Relaxed structures: MgY2F8

Films of MgY2F8 were cut with (001), (010) or (110) faces. Each has the bulk's composition, and bare surfaces. Indices refer to the conventional cell of the ordered crystal (C2/m). The in-plane lattice was held at the bulk's, and all atoms relaxed.

The (010) surface of MgY2F8 (C2/m), 10.5 Å film, relaxed in HSE06:
33
Lattice="9.0424 -0.03 0 -0.7977 4.5262 0 0 0 22.6706" pbc="T T F"
F 5.714 1.659 6.515
F 2.53 2.837 6.515
Mg 4.122 2.248 7.562
F 0.409 1.25 7.657
F 7.836 3.247 7.657
F 3.151 0.63 7.802
F 5.094 3.866 7.802
Y 7.205 0.957 7.861
Y 1.04 3.539 7.861
F 5.498 1.668 9.169
F 2.747 2.828 9.169
F 7.65 0.575 9.996
F 0.594 3.922 9.996
Mg 0 0 11.335
F 3.622 0.956 11.335
Y 5.851 1.334 11.335
F 0.943 1.641 11.335
F 7.302 2.855 11.335
Y 2.394 3.162 11.335
F 4.622 3.54 11.335
F 7.65 0.575 12.674
F 0.594 3.922 12.674
F 5.498 1.668 13.501
F 2.747 2.828 13.501
Y 7.205 0.957 14.809
Y 1.04 3.539 14.809
F 3.151 0.63 14.868
F 5.094 3.866 14.868
F 0.409 1.25 15.013
F 7.836 3.247 15.013
Mg 4.122 2.248 15.108
F 5.714 1.659 16.156
F 2.53 2.837 16.156

The (010) surface of MgY2F8 (C2/m), 10.5 Å film, relaxed in PBEsol:
33
Lattice="9.013 0.0001 0 -0.7802 4.4852 0 0 0 22.6706" pbc="T T F"
F 5.724 1.682 6.525
F 2.509 2.803 6.525
Mg 4.116 2.243 7.583
F 0.431 1.229 7.687
F 7.802 3.256 7.687
F 3.159 0.613 7.819
F 5.074 3.872 7.819
Y 7.194 0.97 7.878
Y 1.039 3.515 7.878
F 5.483 1.687 9.177
F 2.75 2.798 9.177
F 7.614 0.58 10.003
F 0.618 3.905 10.003
Mg 0 0 11.335
F 3.602 0.969 11.335
Y 5.831 1.341 11.335
F 0.933 1.65 11.335
F 7.3 2.835 11.335
Y 2.402 3.144 11.335
F 4.63 3.516 11.335
F 7.614 0.58 12.668
F 0.618 3.905 12.668
F 5.483 1.687 13.494
F 2.75 2.798 13.494
Y 7.194 0.97 14.793
Y 1.039 3.515 14.793
F 3.159 0.613 14.852
F 5.074 3.872 14.852
F 0.431 1.229 14.983
F 7.802 3.256 14.983
Mg 4.116 2.243 15.087
F 5.724 1.682 16.146
F 2.509 2.803 16.146

The (010) surface of MgY2F8 (C2/m), 10.5 Å film, relaxed in r2SCAN:
33
Lattice="9.0256 0.0179 0 -0.7724 4.4836 0 0 0 22.6706" pbc="T T F"
F 5.719 1.696 6.522
F 2.535 2.805 6.522
Mg 4.127 2.251 7.597
F 0.449 1.226 7.678
F 7.804 3.276 7.678
F 3.188 0.62 7.833
F 5.066 3.881 7.833
Y 7.206 0.967 7.864
Y 1.047 3.534 7.864
F 5.491 1.701 9.171
F 2.762 2.8 9.171
F 7.639 0.591 9.998
F 0.614 3.91 9.998
Mg 0 0 11.335
F 3.601 0.979 11.335
Y 5.845 1.36 11.335
F 0.922 1.65 11.335
F 7.331 2.852 11.335
Y 2.408 3.142 11.335
F 4.652 3.523 11.335
F 7.639 0.591 12.672
F 0.614 3.91 12.672
F 5.491 1.701 13.5
F 2.762 2.8 13.5
F 3.188 0.62 14.838
Y 7.206 0.967 14.806
Y 1.047 3.534 14.806
F 5.066 3.881 14.838
F 0.449 1.226 14.993
F 7.804 3.276 14.993
Mg 4.127 2.251 15.074
F 5.719 1.696 16.148
F 2.535 2.805 16.148

The (110) surface of MgY2F8 (C2/m), 11.0 Å film, relaxed in HSE06:
22
Lattice="4.596 0.008 0 -1.5084 5.6654 0 0 0 23.113" pbc="T T F"
F 0.651 1.302 6.197
F 0.841 4.669 6.926
Y 3.391 0.849 7.109
F 3.098 5.273 8.213
F 3.75 2.526 8.474
Mg 0.054 4.312 8.727
F 2.313 0.508 9.116
F 1.464 3.336 9.515
Y 2.741 2.094 10.614
F -0.775 4.13 10.633
F 0.333 1.393 11.12
F 2.707 0.298 11.993
F 2.306 3.226 12.48
Y -1.21 5.262 12.499
F 0.067 4.02 13.598
F 0.726 1.183 13.997
Mg 1.478 3.044 14.386
F 2.377 4.838 14.639
F 3.029 2.091 14.899
Y 4.244 0.85 16.004
F 0.69 2.687 16.187
F 2.389 0.389 16.916

The (110) surface of MgY2F8 (C2/m), 11.0 Å film, relaxed in r2SCAN:
22
Lattice="4.5496 -0.0058 0 -1.5102 5.667 0 0 0 23.113" pbc="T T F"
F 0.817 1.31 6.374
F 0.802 4.646 6.921
Y 3.326 0.852 7.117
F 3.002 5.238 8.225
F 3.701 2.512 8.488
Mg 0.023 4.314 8.727
F 2.257 0.502 9.109
F 1.439 3.351 9.517
Y 2.691 2.085 10.617
F -0.775 4.138 10.628
F 0.341 1.408 11.114
F 2.663 0.273 11.999
F 2.268 3.21 12.485
Y -1.198 5.263 12.496
F 0.055 3.996 13.596
F 0.747 1.179 14.004
Mg 1.471 3.034 14.386
F 2.342 4.83 14.625
F 3.042 2.104 14.888
Y 4.228 0.823 15.996
F 0.691 2.702 16.192
F 2.186 0.371 16.739
